Relaxed structures: Cu2GaAl3

In Cu2GaAl3, one Cu atom in 8 was replaced by Co or Au. All runs used one cell of 24 atoms, in which the atoms and the lattice relaxed.

Cu2GaAl3 (P-4m2), relaxed in r2SCAN (our DFT code):
{"group": "P-4m2", "cell": {"a": 4.048, "c": 5.732}, "sites": [["Al", "1b", 0.5, 0.5, 0], ["Al", "1c", 0.5, 0.5, 0.5], ["Al", "1d", 0, 0, 0.5], ["Cu", "2g", 0, 0.5, 0.2513], ["Ga", "1a", 0, 0, 0]]}

Cu2GaAl3 (P-4m2), relaxed in BEEF-vdW (VASP):
{"group": "P-4m2", "cell": {"a": 4.109, "c": 5.811}, "sites": [["Al", "1b", 0.5, 0.5, 0], ["Al", "1c", 0.5, 0.5, 0.5], ["Al", "1d", 0, 0, 0.5], ["Cu", "2g", 0, 0.5, 0.2525], ["Ga", "1a", 0, 0, 0]]}

Cu2GaAl3 (P-4m2), relaxed in HSE06 (our DFT code):
{"group": "P-4m2", "cell": {"a": 4.07, "c": 5.762}, "sites": [["Al", "1b", 0.5, 0.5, 0], ["Al", "1c", 0.5, 0.5, 0.5], ["Al", "1d", 0, 0, 0.5], ["Cu", "2g", 0, 0.5, 0.2516], ["Ga", "1a", 0, 0, 0]]}

Co substituting for Cu in Cu2GaAl3 (P-4m2), 1 in 8, relaxed in r2SCAN (our DFT code):
{"group": "Imm2", "cell": {"a": 8.077, "b": 8.092, "c": 11.441}, "sites": [["Al", "4c", 0.2421, 0.5, 0.7535], ["Al", "4c", 0.2422, 0.5, 0.9966], ["Al", "4c", 0.2488, 0, 0.7493], ["Al", "4c", 0.2491, 0, 0.0006], ["Al", "4d", 0, 0.2487, 0.2496], ["Al", "4d", 0, 0.2573, 0.7544], ["Co", "2b", 0, 0.5, 0.8743], ["Cu", "2a", 0, 0, 0.3745], ["Cu", "2a", 0, 0, 0.8745], ["Cu", "2b", 0, 0.5, 0.3742], ["Cu", "8e", 0.2499, 0.2499, 0.6254], ["Ga", "4d", 0, 0.2491, 0.5002], ["Ga", "4d", 0, 0.2571, 0.996]]}

Co substituting for Cu in Cu2GaAl3 (P-4m2), 1 in 8, relaxed in PBEsol (our DFT code):
{"group": "Imm2", "cell": {"a": 8.064, "b": 8.078, "c": 11.421}, "sites": [["Al", "4c", 0.2423, 0.5, 0.9966], ["Al", "4c", 0.2423, 0.5, 0.7534], ["Al", "4c", 0.2487, 0, 0.7493], ["Al", "4c", 0.2489, 0, 0.0007], ["Al", "4d", 0, 0.2486, 0.2495], ["Al", "4d", 0, 0.2573, 0.7543], ["Co", "2b", 0, 0.5, 0.8744], ["Cu", "2a", 0, 0, 0.3746], ["Cu", "2a", 0, 0, 0.8746], ["Cu", "2b", 0, 0.5, 0.3744], ["Cu", "8e", 0.2499, 0.2499, 0.6253], ["Ga", "4d", 0, 0.2489, 0.5004], ["Ga", "4d", 0, 0.2569, 0.9961]]}

Co substituting for Cu in Cu2GaAl3 (P-4m2), 1 in 8, relaxed in BEEF-vdW (VASP):
{"group": "Imm2", "cell": {"a": 8.189, "b": 8.204, "c": 11.599}, "sites": [["Al", "4c", 0.2416, 0.5, 0.9963], ["Al", "4c", 0.2417, 0.5, 0.7537], ["Al", "4c", 0.2487, 0, 0.7493], ["Al", "4c", 0.249, 0, 0.0007], ["Al", "4d", 0, 0.2487, 0.2494], ["Al", "4d", 0, 0.258, 0.7548], ["Co", "2b", 0, 0.5, 0.8739], ["Cu", "2a", 0, 0, 0.3737], ["Cu", "2a", 0, 0, 0.874], ["Cu", "2b", 0, 0.5, 0.3736], ["Cu", "8e", 0.2498, 0.2499, 0.6261], ["Ga", "4d", 0, 0.2488, 0.5003], ["Ga", "4d", 0, 0.2578, 0.9959]]}

Co substituting for Cu in Cu2GaAl3 (P-4m2), 1 in 8, relaxed in HSE06 (our DFT code):
{"group": "Imm2", "cell": {"a": 8.116, "b": 8.135, "c": 11.494}, "sites": [["Al", "4c", 0.2395, 0.5, 0.9955], ["Al", "4c", 0.2401, 0.5, 0.7544], ["Al", "4c", 0.2485, 0, 0.7491], ["Al", "4c", 0.2489, 0, 0.0008], ["Al", "4d", 0, 0.2483, 0.2494], ["Al", "4d", 0, 0.259, 0.7555], ["Co", "2b", 0, 0.5, 0.8737], ["Cu", "2a", 0, 0, 0.3744], ["Cu", "2a", 0, 0, 0.8744], ["Cu", "2b", 0, 0.5, 0.374], ["Cu", "8e", 0.2499, 0.2499, 0.6256], ["Ga", "4d", 0, 0.2488, 0.5003], ["Ga", "4d", 0, 0.2583, 0.9954]]}

Au substituting for Cu in Cu2GaAl3 (P-4m2), 1 in 8, relaxed in r2SCAN (our DFT code):
{"group": "Imm2", "cell": {"a": 8.148, "b": 8.154, "c": 11.548}, "sites": [["Al", "4c", 0.242, 0, 0.9952], ["Al", "4c", 0.2489, 0.5, 0.0006], ["Al", "4d", 0, 0.2413, 0.7537], ["Al", "4d", 0, 0.2414, 0.4959], ["Al", "4d", 0, 0.251, 0.0003], ["Al", "4d", 0, 0.2512, 0.2494], ["Au", "2b", 0, 0.5, 0.6236], ["Cu", "2a", 0, 0, 0.1238], ["Cu", "2a", 0, 0, 0.6239], ["Cu", "2b", 0, 0.5, 0.1245], ["Cu", "8e", 0.2499, 0.2501, 0.8757], ["Ga", "4c", 0.2382, 0, 0.256], ["Ga", "4c", 0.2498, 0.5, 0.2497]]}

Au substituting for Cu in Cu2GaAl3 (P-4m2), 1 in 8, relaxed in PBEsol (our DFT code):
{"group": "Imm2", "cell": {"a": 8.136, "b": 8.141, "c": 11.529}, "sites": [["Al", "4c", 0.242, 0, 0.9953], ["Al", "4c", 0.2488, 0.5, 0.0007], ["Al", "4d", 0, 0.2413, 0.7538], ["Al", "4d", 0, 0.2414, 0.4958], ["Al", "4d", 0, 0.2511, 0.0003], ["Al", "4d", 0, 0.2513, 0.2494], ["Au", "2b", 0, 0.5, 0.6238], ["Cu", "2a", 0, 0, 0.1239], ["Cu", "2a", 0, 0, 0.624], ["Cu", "2b", 0, 0.5, 0.1246], ["Cu", "8e", 0.2499, 0.2501, 0.8755], ["Ga", "4c", 0.2383, 0, 0.2559], ["Ga", "4c", 0.2497, 0.5, 0.2496]]}

Au substituting for Cu in Cu2GaAl3 (P-4m2), 1 in 8, relaxed in BEEF-vdW (VASP):
{"group": "Imm2", "cell": {"a": 8.271, "b": 8.276, "c": 11.712}, "sites": [["Al", "4c", 0.2411, 0, 0.9949], ["Al", "4c", 0.249, 0.5, 0.0008], ["Al", "4d", 0, 0.2404, 0.4954], ["Al", "4d", 0, 0.2414, 0.7539], ["Al", "4d", 0, 0.2511, 0.0004], ["Al", "4d", 0, 0.2511, 0.2496], ["Au", "2b", 0, 0.5, 0.6221], ["Cu", "2a", 0, 0, 0.1232], ["Cu", "2a", 0, 0, 0.6236], ["Cu", "2b", 0, 0.5, 0.1241], ["Cu", "8e", 0.2496, 0.2502, 0.8763], ["Ga", "4c", 0.238, 0, 0.2561], ["Ga", "4c", 0.2498, 0.5, 0.2498]]}

Au substituting for Cu in Cu2GaAl3 (P-4m2), 1 in 8, relaxed in HSE06 (our DFT code):
{"group": "Imm2", "cell": {"a": 8.187, "b": 8.193, "c": 11.61}, "sites": [["Al", "4c", 0.2424, 0, 0.9956], ["Al", "4c", 0.2491, 0.5, 0.0006], ["Al", "4d", 0, 0.2418, 0.4961], ["Al", "4d", 0, 0.2422, 0.7534], ["Al", "4d", 0, 0.2509, 0.0002], ["Al", "4d", 0, 0.251, 0.2495], ["Au", "2b", 0, 0.5, 0.6232], ["Cu", "2a", 0, 0, 0.1237], ["Cu", "2a", 0, 0, 0.6239], ["Cu", "2b", 0, 0.5, 0.1244], ["Cu", "8e", 0.2498, 0.2501, 0.8758], ["Ga", "4c", 0.2392, 0, 0.2556], ["Ga", "4c", 0.2499, 0, 0.7498]]}
